Relaxed structures: Mg2Rh3Si

One point defect at a time was put into Mg2Rh3Si: Mg vacancy (next to 6 Mg and 8 Rh); Si-on-Mg antisite (next to 2 Mg, 8 Rh and 4 Si); Mg vacancy (next to 4 Mg, 8 Rh and 2 Si). The perfect cell has 36 atoms. Its lattice was held, and the atoms relaxed.

Mg2Rh3Si (Cmmm), relaxed in PBEsol:
{"group": "Cmmm", "cell": {"a": 4.227, "b": 12.692, "c": 6.121}, "sites": [["Mg", "2a", 0, 0, 0], ["Mg", "2d", 0, 0, 0.5], ["Mg", "4i", 0, 0.3337, 0], ["Rh", "4l", 0, 0.5, 0.2645], ["Rh", "8n", 0, 0.1733, 0.2744], ["Si", "4j", 0, 0.3406, 0.5]]}

A neutral Mg vacancy (next to 6 Mg and 8 Rh) in Mg2Rh3Si (Cmmm), 36-atom cell, relaxed in r2SCAN:
{"group": "C2/m", "cell": {"a": 12.717, "b": 12.729, "c": 7.45, "beta": 124.68}, "sites": [["Mg", "2d", 0, 0.5, 0.5], ["Mg", "4g", 0, 0.3336, 0], ["Mg", "4i", 0.1655, 0, 0.5005], ["Mg", "4i", 0.1679, 0.5, 0.9982], ["Mg", "8j", 0.162, 0.1634, 0.0008], ["Rh", "4i", 0.077, 0, 0.7373], ["Rh", "4i", 0.0878, 0.5, 0.2623], ["Rh", "4i", 0.2466, 0.5, 0.733], ["Rh", "8j", 0.0768, 0.3263, 0.7265], ["Rh", "8j", 0.0939, 0.1754, 0.281], ["Rh", "8j", 0.2426, 0.1726, 0.7317], ["Si", "4h", 0, 0.1575, 0.5], ["Si", "8j", 0.1663, 0.341, 0.4982]]}

A neutral Mg vacancy (next to 6 Mg and 8 Rh) in Mg2Rh3Si (Cmmm), 36-atom cell, relaxed in PBEsol:
{"group": "C2/m", "cell": {"a": 12.681, "b": 12.692, "c": 7.439, "beta": 124.63}, "sites": [["Mg", "2d", 0, 0.5, 0.5], ["Mg", "4g", 0, 0.3335, 0], ["Mg", "4i", 0.1658, 0, 0.5016], ["Mg", "4i", 0.168, 0.5, 0.9981], ["Mg", "8j", 0.1619, 0.1631, 0.0008], ["Rh", "4i", 0.0765, 0, 0.7374], ["Rh", "4i", 0.0877, 0.5, 0.2622], ["Rh", "4i", 0.2469, 0.5, 0.7328], ["Rh", "8j", 0.0767, 0.3262, 0.7263], ["Rh", "8j", 0.0939, 0.1749, 0.281], ["Rh", "8j", 0.2425, 0.1728, 0.7314], ["Si", "4h", 0, 0.1579, 0.5], ["Si", "8j", 0.1662, 0.3407, 0.4981]]}

A neutral Si-on-Mg antisite (next to 2 Mg, 8 Rh and 4 Si) in Mg2Rh3Si (Cmmm), 36-atom cell, relaxed in r2SCAN:
{"group": "C2/m", "cell": {"a": 12.717, "b": 12.729, "c": 7.45, "beta": 124.68}, "sites": [["Mg", "2a", 0, 0, 0], ["Mg", "4g", 0, 0.3346, 0], ["Mg", "4i", 0.1677, 0, 0.4981], ["Mg", "4i", 0.1683, 0.5, 0.0068], ["Mg", "8j", 0.1667, 0.1667, 0.9998], ["Rh", "4i", 0.0787, 0, 0.7352], ["Rh", "4i", 0.0839, 0.5, 0.2722], ["Rh", "4i", 0.2357, 0.5, 0.7288], ["Rh", "8j", 0.0738, 0.333, 0.7212], ["Rh", "8j", 0.0899, 0.1737, 0.2725], ["Rh", "8j", 0.2412, 0.1734, 0.7262], ["Si", "2d", 0, 0.5, 0.5], ["Si", "4h", 0, 0.1595, 0.5], ["Si", "8j", 0.1702, 0.3372, 0.5005]]}

A neutral Si-on-Mg antisite (next to 2 Mg, 8 Rh and 4 Si) in Mg2Rh3Si (Cmmm), 36-atom cell, relaxed in PBEsol:
{"group": "C2/m", "cell": {"a": 12.681, "b": 12.692, "c": 7.439, "beta": 124.63}, "sites": [["Mg", "2a", 0, 0, 0], ["Mg", "4g", 0, 0.3347, 0], ["Mg", "4i", 0.1678, 0, 0.498], ["Mg", "4i", 0.1685, 0.5, 0.0077], ["Mg", "8j", 0.1666, 0.1666, 0.9997], ["Rh", "4i", 0.0785, 0, 0.7348], ["Rh", "4i", 0.0838, 0.5, 0.2725], ["Rh", "4i", 0.2356, 0.5, 0.7288], ["Rh", "8j", 0.0737, 0.333, 0.721], ["Rh", "8j", 0.0899, 0.1738, 0.2726], ["Rh", "8j", 0.241, 0.1734, 0.7258], ["Si", "2d", 0, 0.5, 0.5], ["Si", "4h", 0, 0.1598, 0.5], ["Si", "8j", 0.1701, 0.3372, 0.5005]]}

A neutral Mg vacancy (next to 4 Mg, 8 Rh and 2 Si) in Mg2Rh3Si (Cmmm), 36-atom cell, relaxed in r2SCAN:
35
Lattice="-4.2389 0 6.1264 6.3584 -6.3644 0 6.3584 6.3644 0" pbc="T T T"
Mg 4.2 -4.206 0.005
Mg 6.348 -2.119 0.009
Mg 4.205 -0.051 0.007
Mg 8.478 0.023 0
Mg 2.119 2.091 0
Rh 2.121 -0.052 1.621
Rh 6.35 0.013 1.617
Rh 10.606 0.01 1.599
Rh 6.353 -4.166 1.677
Rh 4.227 -2.204 1.71
Rh 8.482 -2.208 1.66
Rh 4.245 2.195 1.657
Rh 8.481 2.271 1.692
Rh 6.372 4.163 1.675
Mg 8.482 0.02 3.039
Si 2.122 1.991 3.028
Si 4.261 4.341 3.043
Si 4.236 -4.374 3.098
Si 2.097 -2.023 3.084
Si 6.358 -2.024 3.063
Mg 0 -0.002 3.063
Mg 4.235 0.02 3.087
Si 6.358 2.032 3.063
Rh 0.006 2.199 4.449
Rh 4.235 2.271 4.434
Rh 2.131 4.16 4.416
Rh 2.114 -4.169 4.469
Rh -0.013 -2.202 4.452
Rh 4.235 -2.208 4.467
Rh -2.121 -0.052 4.505
Rh 2.111 0.01 4.527
Rh 6.367 0.013 4.509
Mg 2.159 2.158 6.121
Mg 0.01 4.246 6.117
Mg 2.154 6.314 6.119

A neutral Mg vacancy (next to 4 Mg, 8 Rh and 2 Si) in Mg2Rh3Si (Cmmm), 36-atom cell, relaxed in PBEsol:
35
Lattice="-4.2271 0 6.1209 6.3406 -6.3458 0 6.3406 6.3458 0" pbc="T T T"
Mg 4.187 -4.194 0.005
Mg 6.33 -2.111 0.009
Mg 4.192 -0.052 0.007
Mg 8.454 0.023 0
Mg 2.114 2.082 0
Rh 2.115 -0.056 1.619
Rh 6.33 0.013 1.616
Rh 10.577 0.01 1.598
Rh 6.334 -4.153 1.677
Rh 4.213 -2.198 1.709
Rh 8.457 -2.202 1.659
Rh 4.234 2.189 1.659
Rh 8.458 2.266 1.689
Rh 6.357 4.151 1.674
Mg 8.459 0.02 3.034
Si 2.117 1.991 3.027
Si 4.248 4.325 3.039
Si 4.224 -4.355 3.094
Si 2.093 -2.021 3.082
Si 6.341 -2.022 3.06
Mg 0 -0.002 3.06
Mg 4.222 0.02 3.087
Si 6.341 2.031 3.06
Rh -0.016 -2.195 4.447
Rh 0.006 2.193 4.444
Rh 4.224 2.266 4.432
Rh 2.128 4.148 4.412
Rh 2.107 -4.157 4.462
Rh 4.224 -2.202 4.461
Rh -2.115 -0.056 4.502
Rh 2.104 0.01 4.523
Rh 6.351 0.013 4.505
Mg 2.153 2.151 6.116
Mg 0.011 4.234 6.112
Mg 2.149 6.294 6.114
